Relaxed structures: La6IrO12

One point defect at a time was put into La6IrO12: O vacancy (next to 4 La); La interstitial. The perfect cell has 38 atoms. Its lattice was held, and the atoms relaxed.

La6IrO12 (R-3), spin-polarized, relaxed in r2SCAN+D3(BJ)-ATM:
{"group": "R-3", "cell": {"a": 10.29, "c": 9.908}, "sites": [["Ir", "3a", 0, 0, 0], ["La", "18f", 0.0479, 0.7921, 0.6489], ["O", "18f", 0.0377, 0.8097, 0.405], ["O", "18f", 0.0424, 0.865, 0.894]]}

A neutral O vacancy (next to 4 La) in La6IrO12 (R-3), 38-atom cell, spin-polarized, relaxed in r2SCAN:
37
Lattice="-5.1535 2.9754 -6.6166 0 5.9507 6.6166 5.1535 2.9754 -6.6166" pbc="T T T"
O 1.38 4.242 -9.197
O 0.58 7.964 -9.06
O -2.139 5.768 -9.049
O -0.785 3.901 -7.31
O 2.179 6.312 -7.313
La 1.579 4.132 -6.793
La -2.531 5.279 -6.688
La 0.882 8.267 -6.685
O 3.927 4.247 -5.633
O -0.555 10.177 -5.606
O -3.597 3.328 -5.538
O 1.081 4.745 -4.393
O 0.488 7.616 -4.371
O -1.745 5.553 -4.314
La 2.771 8.479 -3.468
La 0.798 2.322 -3.408
La 3.53 4.855 -3.392
La -3.564 7.075 -3.442
Ir 0 5.946 -3.306
La -2.795 3.433 -3.11
La -0.806 9.628 -3.147
O -0.512 4.278 -2.271
O 1.783 6.311 -2.3
O -1.07 7.149 -2.235
O 0.501 1.619 -1.05
O 3.562 8.522 -1.075
O -3.925 7.624 -1.007
Ir 5.134 8.88 -0.022
La -0.752 3.699 0.068
La 2.373 6.484 0.174
La -1.556 7.79 0.177
O 1.581 4.303 0.56
O -2.189 5.619 0.689
O 0.834 7.961 0.706
O -0.692 3.961 2.495
O 2.149 6.301 2.65
O -1.375 7.687 2.589

A neutral O vacancy (next to 4 La) in La6IrO12 (R-3), 38-atom cell, spin-polarized, relaxed in PBEsol:
37
Lattice="-5.1114 2.9511 -6.5629 0 5.9021 6.5629 5.1114 2.9511 -6.5629" pbc="T T T"
O 1.37 4.217 -9.123
O -2.121 5.707 -8.979
O 0.581 7.903 -8.995
O -0.771 3.87 -7.253
O 2.159 6.27 -7.262
La 1.572 4.095 -6.737
La -2.512 5.236 -6.634
La 0.874 8.2 -6.638
O 3.898 4.23 -5.588
O -0.553 10.094 -5.552
O -3.531 3.303 -5.498
O 1.091 4.687 -4.36
O -1.721 5.52 -4.29
O 0.492 7.551 -4.333
La 0.795 2.304 -3.388
La 3.499 4.816 -3.362
La -3.532 7.014 -3.416
La 2.749 8.414 -3.433
Ir 0.003 5.899 -3.28
La -2.773 3.402 -3.092
La -0.805 9.55 -3.112
O -0.51 4.247 -2.256
O 1.761 6.247 -2.273
O -1.079 7.114 -2.216
O 3.495 8.444 -1.061
O 0.498 1.606 -1.047
O -3.892 7.544 -1.001
Ir 5.092 8.807 -0.019
La -0.75 3.67 0.076
La 2.36 6.435 0.179
La -1.547 7.726 0.172
O 1.559 4.267 0.569
O -2.171 5.565 0.692
O 0.819 7.899 0.706
O -0.689 3.924 2.478
O 2.13 6.257 2.617
O -1.367 7.616 2.569

A neutral O vacancy (next to 4 La) in La6IrO12 (R-3), 38-atom cell, spin-polarized, relaxed in r2SCAN+D3(BJ)-ATM:
37
Lattice="-5.1451 2.9705 -6.6055 0 5.9411 6.6055 5.1451 2.9705 -6.6055" pbc="T T T"
O 1.379 4.237 -9.183
O -2.132 5.757 -9.033
O 0.577 7.951 -9.045
O -0.78 3.895 -7.297
O 2.173 6.303 -7.3
La 1.578 4.124 -6.782
La -2.524 5.272 -6.677
La 0.876 8.251 -6.674
O 3.921 4.24 -5.623
O -0.553 10.161 -5.594
O -3.59 3.323 -5.527
O 1.081 4.737 -4.387
O 0.484 7.605 -4.364
O -1.741 5.543 -4.31
La 2.766 8.466 -3.463
La 0.797 2.318 -3.404
La 3.523 4.848 -3.385
La -3.557 7.064 -3.435
Ir -0.001 5.937 -3.3
La -2.791 3.428 -3.105
La -0.805 9.614 -3.141
O -0.511 4.27 -2.267
O 1.779 6.302 -2.293
O -1.072 7.138 -2.23
O 0.5 1.618 -1.05
O 3.556 8.507 -1.074
O -3.917 7.612 -1.006
Ir 5.126 8.866 -0.021
La -0.75 3.694 0.069
La 2.372 6.473 0.172
La -1.555 7.777 0.175
O 1.579 4.296 0.56
O -2.187 5.608 0.688
O 0.831 7.945 0.704
O -0.689 3.956 2.492
O 2.145 6.292 2.645
O -1.373 7.673 2.585

A neutral La interstitial in La6IrO12 (R-3), 38-atom cell, spin-polarized, relaxed in r2SCAN:
{"group": "R3", "cell": {"a": 10.307, "c": 19.85}, "sites": [["Ir", "3a", 0, 0, 0.5094], ["Ir", "3a", 0, 0, 0.9992], ["La", "3a", 0, 0, 0.3699], ["La", "9b", 0.0357, 0.7826, 0.6746], ["La", "9b", 0.0505, 0.7952, 0.1754], ["La", "9b", 0.0921, 0.3567, 0.9845], ["La", "9b", 0.1277, 0.4104, 0.4875], ["O", "9b", 0.0307, 0.8224, 0.3037], ["O", "9b", 0.0373, 0.8053, 0.7948], ["O", "9b", 0.0384, 0.8538, 0.5567], ["O", "9b", 0.0499, 0.8666, 0.0529], ["O", "9b", 0.1385, 0.4315, 0.8699], ["O", "9b", 0.1388, 0.4413, 0.3659], ["O", "9b", 0.1839, 0.0655, 0.9425], ["O", "9b", 0.1871, 0.4761, 0.1173]]}

A neutral La interstitial in La6IrO12 (R-3), 38-atom cell, spin-polarized, relaxed in PBEsol:
{"group": "R3", "cell": {"a": 10.223, "c": 19.689}, "sites": [["Ir", "3a", 0, 0, 0.5086], ["Ir", "3a", 0, 0, 0.9992], ["La", "3a", 0, 0, 0.3687], ["La", "9b", 0.0361, 0.7828, 0.6747], ["La", "9b", 0.0502, 0.795, 0.1756], ["La", "9b", 0.0926, 0.3561, 0.985], ["La", "9b", 0.1277, 0.4104, 0.4877], ["O", "9b", 0.0316, 0.8226, 0.3032], ["O", "9b", 0.0381, 0.8061, 0.7947], ["O", "9b", 0.0389, 0.8536, 0.5564], ["O", "9b", 0.049, 0.8648, 0.0536], ["O", "9b", 0.1389, 0.4313, 0.8703], ["O", "9b", 0.1392, 0.441, 0.3661], ["O", "9b", 0.1848, 0.066, 0.9418], ["O", "9b", 0.1871, 0.476, 0.1171]]}

A neutral La interstitial in La6IrO12 (R-3), 38-atom cell, spin-polarized, relaxed in r2SCAN+D3(BJ)-ATM:
{"group": "R3", "cell": {"a": 10.29, "c": 19.816}, "sites": [["Ir", "3a", 0, 0, 0.5093], ["Ir", "3a", 0, 0, 0.9992], ["La", "3a", 0, 0, 0.3698], ["La", "9b", 0.036, 0.7827, 0.6745], ["La", "9b", 0.0505, 0.7951, 0.1755], ["La", "9b", 0.0922, 0.3568, 0.9845], ["La", "9b", 0.1277, 0.4102, 0.4876], ["O", "9b", 0.031, 0.8225, 0.3036], ["O", "9b", 0.0376, 0.8057, 0.7948], ["O", "9b", 0.039, 0.8539, 0.5567], ["O", "9b", 0.0499, 0.8666, 0.053], ["O", "9b", 0.1386, 0.4315, 0.87], ["O", "9b", 0.139, 0.4413, 0.3659], ["O", "9b", 0.184, 0.0659, 0.9425], ["O", "9b", 0.1871, 0.4757, 0.1172]]}
